Relaxed structures: Si3C

Hydrostatic pressure was applied to Si3C. The atoms and the lattice relaxed at each pressure.

Si3C (P3m1), relaxed in PBEsol (VASP):
{"group": "P3m1", "cell": {"a": 3.376, "c": 17.674}, "sites": [["C", "1b", "1/3", "2/3", 0.1495], ["C", "1b", "1/3", "2/3", 0.3464], ["C", "1b", "1/3", "2/3", 0.8162], ["Si", "1b", "1/3", "2/3", 0.0415], ["Si", "1b", "1/3", "2/3", 0.4541], ["Si", "1b", "1/3", "2/3", 0.7083], ["Si", "1c", "2/3", "1/3", 0.1809], ["Si", "1c", "2/3", "1/3", 0.3148], ["Si", "1c", "2/3", "1/3", 0.5163], ["Si", "1c", "2/3", "1/3", 0.6464], ["Si", "1c", "2/3", "1/3", 0.8466], ["Si", "1c", "2/3", "1/3", 0.9791]]}

Si3C (P3m1), at 1.5 GPa, relaxed in PBEsol (VASP):
{"group": "P3m1", "cell": {"a": 3.337, "c": 17.74}, "sites": [["C", "1b", "1/3", "2/3", 0.1497], ["C", "1b", "1/3", "2/3", 0.3457], ["C", "1b", "1/3", "2/3", 0.8167], ["Si", "1b", "1/3", "2/3", 0.0427], ["Si", "1b", "1/3", "2/3", 0.4526], ["Si", "1b", "1/3", "2/3", 0.7095], ["Si", "1c", "2/3", "1/3", 0.1813], ["Si", "1c", "2/3", "1/3", 0.3141], ["Si", "1c", "2/3", "1/3", 0.5168], ["Si", "1c", "2/3", "1/3", 0.6456], ["Si", "1c", "2/3", "1/3", 0.8469], ["Si", "1c", "2/3", "1/3", 0.9784]]}

Si3C (P3m1), at 3 GPa, relaxed in PBEsol (VASP):
{"group": "P3m1", "cell": {"a": 3.315, "c": 17.737}, "sites": [["C", "1b", "1/3", "2/3", 0.15], ["C", "1b", "1/3", "2/3", 0.3455], ["C", "1b", "1/3", "2/3", 0.8168], ["Si", "1b", "1/3", "2/3", 0.0434], ["Si", "1b", "1/3", "2/3", 0.4521], ["Si", "1b", "1/3", "2/3", 0.7098], ["Si", "1c", "2/3", "1/3", 0.1816], ["Si", "1c", "2/3", "1/3", 0.3141], ["Si", "1c", "2/3", "1/3", 0.517], ["Si", "1c", "2/3", "1/3", 0.6452], ["Si", "1c", "2/3", "1/3", 0.8467], ["Si", "1c", "2/3", "1/3", 0.9778]]}

Si3C (P3m1), at 4.5 GPa, relaxed in PBEsol (VASP):
{"group": "P3m1", "cell": {"a": 3.293, "c": 17.738}, "sites": [["C", "1b", "1/3", "2/3", 0.1502], ["C", "1b", "1/3", "2/3", 0.3453], ["C", "1b", "1/3", "2/3", 0.8169], ["Si", "1b", "1/3", "2/3", 0.044], ["Si", "1b", "1/3", "2/3", 0.4517], ["Si", "1b", "1/3", "2/3", 0.71], ["Si", "1c", "2/3", "1/3", 0.182], ["Si", "1c", "2/3", "1/3", 0.314], ["Si", "1c", "2/3", "1/3", 0.5173], ["Si", "1c", "2/3", "1/3", 0.6448], ["Si", "1c", "2/3", "1/3", 0.8465], ["Si", "1c", "2/3", "1/3", 0.9772]]}
